Relaxed structures: Ca2Ga7Ge

One point defect at a time was put into Ca2Ga7Ge: Ca vacancy; Ga vacancy (site 2 of 5); Ga vacancy (site 3 of 5). The perfect cell has 30 atoms. Its lattice was held, and the atoms relaxed.

Ca2Ga7Ge (P-4m2), relaxed in PBEsol:
{"group": "P-4m2", "cell": {"a": 4.377, "c": 10.397}, "sites": [["Ca", "2g", 0, 0.5, 0.7518], ["Ga", "1a", 0, 0, 0], ["Ga", "1b", 0.5, 0.5, 0], ["Ga", "1c", 0.5, 0.5, 0.5], ["Ga", "2g", 0, 0.5, 0.1332], ["Ga", "2g", 0, 0.5, 0.3672], ["Ge", "1d", 0, 0, 0.5]]}

A neutral Ca vacancy in Ca2Ga7Ge (P-4m2), 30-atom cell, relaxed in PBEsol:
29
Lattice="4.3769 4.3769 0 -8.7537 4.3769 0 0 0 10.3966" pbc="T T T"
Ga 0.002 0.031 0.036
Ga -2.162 2.187 0.03
Ga 2.162 2.19 0.03
Ga -0.002 4.346 0.036
Ga -6.562 4.386 1.388
Ga -2.191 4.367 1.388
Ga 2.188 4.377 1.39
Ca 0.015 6.548 2.585
Ca -4.392 6.583 2.585
Ga -6.572 4.403 3.81
Ga -2.182 4.351 3.81
Ga 2.188 4.377 3.794
Ge -0.003 0.018 5.177
Ga -2.17 2.177 5.17
Ga 2.17 2.2 5.17
Ge -4.377 4.377 5.216
Ge 0.003 4.359 5.177
Ga -2.188 6.565 5.196
Ga 0 2.188 6.588
Ga 0.017 6.533 6.583
Ga -4.394 6.598 6.583
Ca -6.561 4.379 7.8
Ca -2.193 4.375 7.8
Ca 2.188 4.377 7.812
Ga 0 2.188 8.999
Ga 0.022 6.532 9.013
Ga -4.399 6.598 9.013
Ga -4.377 4.377 10.377
Ga -2.188 6.565 10.392

A neutral Ca vacancy in Ca2Ga7Ge (P-4m2), 30-atom cell, relaxed in r2SCAN:
29
Lattice="4.4037 4.4037 0 -8.8073 4.4037 0 0 0 10.4044" pbc="T T T"
Ga 0.001 0.036 0.037
Ga -2.169 2.199 0.032
Ga 2.169 2.204 0.032
Ga -0.001 4.368 0.037
Ga -6.606 4.413 1.387
Ga -2.202 4.394 1.387
Ga 2.202 4.404 1.39
Ca -4.429 6.629 2.587
Ca 0.026 6.582 2.587
Ga -6.614 4.423 3.815
Ga -2.193 4.384 3.815
Ga 2.202 4.404 3.799
Ge -0.003 0.021 5.18
Ga -2.176 2.193 5.167
Ga 2.176 2.21 5.167
Ge -4.404 4.404 5.218
Ge 0.003 4.383 5.18
Ga -2.202 6.606 5.206
Ga 0 2.202 6.59
Ga -4.426 6.637 6.584
Ga 0.022 6.574 6.584
Ca -6.601 4.403 7.809
Ca -2.207 4.404 7.809
Ca 2.202 4.404 7.817
Ga 0 2.202 9.007
Ga -4.428 6.637 9.023
Ga 0.024 6.574 9.023
Ga -4.404 4.404 10.389
Ga -2.202 6.606 10.4

A neutral Ga vacancy (site 2 of 5) in Ca2Ga7Ge (P-4m2), 30-atom cell, relaxed in PBEsol:
{"group": "C222", "cell": {"a": 6.19, "b": 18.569, "c": 10.397}, "sites": [["Ca", "4k", 0.25, 0.25, 0.7573], ["Ca", "8l", 0.2443, 0.085, 0.2482], ["Ga", "2a", 0, 0, 0], ["Ga", "2c", 0, 0.5, 0.5], ["Ga", "4g", 0, 0.1603, 0], ["Ga", "4g", 0, 0.3358, 0], ["Ga", "4h", 0, 0.1666, 0.5], ["Ga", "4k", 0.25, 0.25, 0.1279], ["Ga", "4k", 0.25, 0.25, 0.3659], ["Ga", "8l", 0.2207, 0.4276, 0.8771], ["Ga", "8l", 0.2499, 0.4167, 0.6394], ["Ge", "2d", 0, 0, 0.5], ["Ge", "4h", 0, 0.335, 0.5]]}

A neutral Ga vacancy (site 2 of 5) in Ca2Ga7Ge (P-4m2), 30-atom cell, relaxed in r2SCAN:
{"group": "C222", "cell": {"a": 6.228, "b": 18.683, "c": 10.404}, "sites": [["Ca", "4k", 0.25, 0.25, 0.7558], ["Ca", "8l", 0.2493, 0.0841, 0.244], ["Ga", "2a", 0, 0, 0], ["Ga", "2c", 0, 0.5, 0.5], ["Ga", "4g", 0, 0.1642, 0], ["Ga", "4g", 0, 0.3373, 0], ["Ga", "4h", 0, 0.1668, 0.5], ["Ga", "4k", 0.25, 0.25, 0.1291], ["Ga", "4k", 0.25, 0.25, 0.3665], ["Ga", "8l", 0.2414, 0.4211, 0.8734], ["Ga", "8l", 0.2499, 0.0831, 0.6366], ["Ge", "2d", 0, 0, 0.5], ["Ge", "4h", 0, 0.3348, 0.5]]}

A neutral Ga vacancy (site 3 of 5) in Ca2Ga7Ge (P-4m2), 30-atom cell, relaxed in PBEsol:
{"group": "C222", "cell": {"a": 6.19, "b": 18.569, "c": 10.397}, "sites": [["Ca", "4k", 0.25, 0.25, 0.7435], ["Ca", "8l", 0.244, 0.0851, 0.2472], ["Ga", "2a", 0, 0, 0], ["Ga", "2b", 0, 0.5, 0], ["Ga", "4g", 0, 0.1671, 0], ["Ga", "4g", 0, 0.3341, 0], ["Ga", "4h", 0, 0.1592, 0.5], ["Ga", "4k", 0.25, 0.25, 0.1355], ["Ga", "4k", 0.25, 0.25, 0.3739], ["Ga", "8l", 0.219, 0.4291, 0.6258], ["Ga", "8l", 0.25, 0.0836, 0.8623], ["Ge", "2d", 0, 0, 0.5], ["Ge", "4h", 0, 0.3384, 0.5]]}

A neutral Ga vacancy (site 3 of 5) in Ca2Ga7Ge (P-4m2), 30-atom cell, relaxed in r2SCAN:
{"group": "C222", "cell": {"a": 6.228, "b": 18.683, "c": 10.404}, "sites": [["Ca", "4k", 0.25, 0.25, 0.7438], ["Ca", "8l", 0.2498, 0.4155, 0.2508], ["Ga", "2a", 0, 0, 0], ["Ga", "2b", 0, 0.5, 0], ["Ga", "4g", 0, 0.1671, 0], ["Ga", "4g", 0, 0.3338, 0], ["Ga", "4h", 0, 0.1621, 0.5], ["Ga", "4k", 0.25, 0.25, 0.1354], ["Ga", "4k", 0.25, 0.25, 0.3742], ["Ga", "8l", 0.243, 0.4222, 0.6289], ["Ga", "8l", 0.2496, 0.4168, 0.8645], ["Ge", "2d", 0, 0, 0.5], ["Ge", "4h", 0, 0.3413, 0.5]]}
